Relaxed structures: AgZn

Biaxial strain was applied to AgZn in the (001) plane. Positive strain is tensile. The atoms and the rest of the lattice relaxed, so that the only stress is the imposed one.

AgZn (Pm-3m), unstable to distortion according to a learned potential, relaxed in WC (GPAW):
{"group": "Pm-3m", "cell": {"a": 3.122}, "sites": [["Ag", "1a", 0, 0, 0], ["Zn", "1b", 0.5, 0.5, 0.5]]}

AgZn (Pm-3m), unstable to distortion according to a learned potential, relaxed in LAK (VASP):
{"group": "Pm-3m", "cell": {"a": 3.233}, "sites": [["Ag", "1a", 0, 0, 0], ["Zn", "1b", 0.5, 0.5, 0.5]]}

AgZn (Pm-3m), unstable to distortion according to a learned potential, relaxed in PBE (CP2K):
{"group": "Pm-3m", "cell": {"a": 3.196}, "sites": [["Ag", "1a", 0, 0, 0], ["Zn", "1b", 0.5, 0.5, 0.5]]}

AgZn (Pm-3m), -0.75% biaxial strain in the (001) plane, relaxed in r2SCAN (VASP):
{"group": "P4/mmm", "cell": {"a": 3.121, "c": 3.175}, "sites": [["Ag", "1a", 0, 0, 0], ["Zn", "1d", 0.5, 0.5, 0.5]]}

AgZn (Pm-3m), -0.75% biaxial strain in the (001) plane, relaxed in PBEsol (Quantum ESPRESSO):
{"group": "P4/mmm", "cell": {"a": 3.092, "c": 3.149}, "sites": [["Ag", "1a", 0, 0, 0], ["Zn", "1d", 0.5, 0.5, 0.5]]}

AgZn (Pm-3m), -0.75% biaxial strain in the (001) plane, relaxed in LAK (VASP):
{"group": "P4/mmm", "cell": {"a": 3.209, "c": 3.252}, "sites": [["Ag", "1a", 0, 0, 0], ["Zn", "1d", 0.5, 0.5, 0.5]]}

AgZn (Pm-3m), -0.75% biaxial strain in the (001) plane, relaxed in PBE (CP2K):
{"group": "P4/mmm", "cell": {"a": 3.172, "c": 3.237}, "sites": [["Ag", "1a", 0, 0, 0], ["Zn", "1d", 0.5, 0.5, 0.5]]}

AgZn (Pm-3m), -1.5% biaxial strain in the (001) plane, relaxed in r2SCAN (VASP):
{"group": "P4/mmm", "cell": {"a": 3.097, "c": 3.234}, "sites": [["Ag", "1a", 0, 0, 0], ["Zn", "1d", 0.5, 0.5, 0.5]]}

AgZn (Pm-3m), -1.5% biaxial strain in the (001) plane, relaxed in PBEsol (Quantum ESPRESSO):
{"group": "P4/mmm", "cell": {"a": 3.069, "c": 3.202}, "sites": [["Ag", "1a", 0, 0, 0], ["Zn", "1d", 0.5, 0.5, 0.5]]}

AgZn (Pm-3m), -1.5% biaxial strain in the (001) plane, relaxed in LAK (VASP):
{"group": "P4/mmm", "cell": {"a": 3.185, "c": 3.341}, "sites": [["Ag", "1a", 0, 0, 0], ["Zn", "1d", 0.5, 0.5, 0.5]]}

AgZn (Pm-3m), -1.5% biaxial strain in the (001) plane, relaxed in PBE (CP2K):
{"group": "P4/mmm", "cell": {"a": 3.148, "c": 3.28}, "sites": [["Ag", "1a", 0, 0, 0], ["Zn", "1d", 0.5, 0.5, 0.5]]}

AgZn (Pm-3m), -2.25% biaxial strain in the (001) plane, relaxed in r2SCAN (VASP):
{"group": "P4/mmm", "cell": {"a": 3.074, "c": 3.271}, "sites": [["Ag", "1a", 0, 0, 0], ["Zn", "1d", 0.5, 0.5, 0.5]]}

AgZn (Pm-3m), -2.25% biaxial strain in the (001) plane, relaxed in PBEsol (Quantum ESPRESSO):
{"group": "P4/mmm", "cell": {"a": 3.046, "c": 3.246}, "sites": [["Ag", "1a", 0, 0, 0], ["Zn", "1d", 0.5, 0.5, 0.5]]}

AgZn (Pm-3m), -2.25% biaxial strain in the (001) plane, relaxed in WC (GPAW):
{"group": "P4/mmm", "cell": {"a": 3.051, "c": 3.252}, "sites": [["Ag", "1a", 0, 0, 0], ["Zn", "1d", 0.5, 0.5, 0.5]]}

AgZn (Pm-3m), -2.25% biaxial strain in the (001) plane, relaxed in LAK (VASP):
{"group": "P4/mmm", "cell": {"a": 3.161, "c": 3.371}, "sites": [["Ag", "1a", 0, 0, 0], ["Zn", "1d", 0.5, 0.5, 0.5]]}

AgZn (Pm-3m), -2.25% biaxial strain in the (001) plane, relaxed in PBE (CP2K):
{"group": "P4/mmm", "cell": {"a": 3.124, "c": 3.324}, "sites": [["Ag", "1a", 0, 0, 0], ["Zn", "1d", 0.5, 0.5, 0.5]]}

AgZn (Pm-3m), -2.25% biaxial strain in the (001) plane, other dimensions held, relaxed in r2SCAN (VASP):
{"group": "P4/mmm", "cell": {"a": 3.074, "c": 3.145}, "sites": [["Ag", "1a", 0, 0, 0], ["Zn", "1d", 0.5, 0.5, 0.5]]}

AgZn (Pm-3m), -2.25% biaxial strain in the (001) plane, other dimensions held, relaxed in PBEsol (Quantum ESPRESSO):
{"group": "P4/mmm", "cell": {"a": 3.046, "c": 3.116}, "sites": [["Ag", "1a", 0, 0, 0], ["Zn", "1d", 0.5, 0.5, 0.5]]}

AgZn (Pm-3m), -2.25% biaxial strain in the (001) plane, other dimensions held, relaxed in LAK (VASP):
{"group": "P4/mmm", "cell": {"a": 3.161, "c": 3.233}, "sites": [["Ag", "1a", 0, 0, 0], ["Zn", "1d", 0.5, 0.5, 0.5]]}

AgZn (Pm-3m), -2.25% biaxial strain in the (001) plane, other dimensions held, relaxed in PBE (CP2K):
{"group": "P4/mmm", "cell": {"a": 3.124, "c": 3.196}, "sites": [["Ag", "1a", 0, 0, 0], ["Zn", "1d", 0.5, 0.5, 0.5]]}
